Crystal record: In2Ga3AlSbAs5 (Cm)

This crystal was built from In2Ga3AlAs6 (Cm; itself made from InAs by substitution) by replacing 16.7% of the As by Sb in an ordered pattern.

How was it computed?
The DFT code relaxed the cell in PBEsol, with the DFT code's soft PAW datasets, plane waves to 420 eV, Gaussian smearing of 0.02 eV. A copy was also relaxed with the machine-learned potential PET-OMat-S.

Computing times, on virtual CPUs of a shared Intel Xeon (Granite Rapids) server
Method | k-points | One run
PBEsol | 6×6×3 | 3.2 min on 2 CPUs
r2SCAN+D4 | 6×6×3 | 8.7 min on 1 CPU
HSE06 | 4×4×2 | 15 min on 2 CPUs
PET-OMat-S | n/a | under 1 s on 1 CPU
One run is the wall time to compute the 12-atom cell from scratch, at fixed geometry with those k-points, plus any analysis of its bands, orbitals and charges, which differs between methods.

Where are the atoms?
The crystal is monoclinic (Cm). Its primitive cell in fractional coordinates:
a, b, c = 4.14, 8.006, 9.917 Å; α, β, γ = 105.53°, 90°, 104.98°
Al 0.7242 0.4483 0.9446
Ga 0.3959 0.7918 0.2674
Ga 0.0505 0.1009 0.6153
Ga 0.4465 0.8929 0.8887
Sb 0.2711 0.5421 0.3963
As 0.9836 0.9671 0.3521
As 0.936 0.8719 0.7493
As 0.6428 0.2856 0.6891
As 0.5965 0.193 0.0522
As 0.322 0.6439 0.008
In 0.1041 0.2081 0.2128
In 0.776 0.5521 0.5753

Al has 4 As at 2.49 to 2.54 Å.

What does the calculation predict?
Property | PBEsol | PET-OMat-S
Formation energy (eV/atom) | −0.207 | −0.242
Volume per atom (Å³) | 25.42 | 26.71
Bulk modulus (GPa) | n/a | 52

It has no band gap in PBEsol.

What is known of its stability?
At 0 K, PET-OMat-S finds no imaginary vibration in a supercell of 24 atoms. Its PBEsol energy of mixing from In2Ga3AlAs6 and In2Ga3AlSb6 in the Cm structure is +26 meV/atom.